Relaxed structures: SrAu2O4

In SrAu2O4, every O atom was replaced by S or Se. Each began in the structure of SrAu2O4, and the atoms and the lattice relaxed within its symmetry.

SrAu2O4 (I41/a), relaxed in LDA (Quantum ESPRESSO):
{"group": "I4_1/a", "origin": 2, "cell": {"a": 6.093, "c": 10.095}, "sites": [["Au", "8c", 0, 0, 0], ["O", "16f", 0.1505, 0.4656, 0.8261], ["Sr", "4b", 0, 0.25, 0.625]]}

SrAu2O4 (I41/a), relaxed in PBEsol (SIESTA):
{"group": "I4_1/a", "origin": 2, "cell": {"a": 6.149, "c": 10.201}, "sites": [["Au", "8c", 0, 0, 0], ["O", "16f", 0.1491, 0.4628, 0.8247], ["Sr", "4b", 0, 0.25, 0.625]]}

SrAu2S4 (I41/a), relaxed in PBEsol (SIESTA):
{"group": "I4_1/a", "origin": 2, "cell": {"a": 7.151, "c": 12.118}, "sites": [["Au", "8c", 0, 0, 0], ["S", "16f", 0.1434, 0.4618, 0.8235], ["Sr", "4b", 0, 0.25, 0.625]]}

SrAu2Se4 (I41/a), relaxed in PBEsol (SIESTA):
{"group": "I4_1/a", "origin": 2, "cell": {"a": 7.433, "c": 12.769}, "sites": [["Au", "8c", 0, 0, 0], ["Se", "16f", 0.143, 0.4559, 0.8228], ["Sr", "4b", 0, 0.25, 0.625]]}
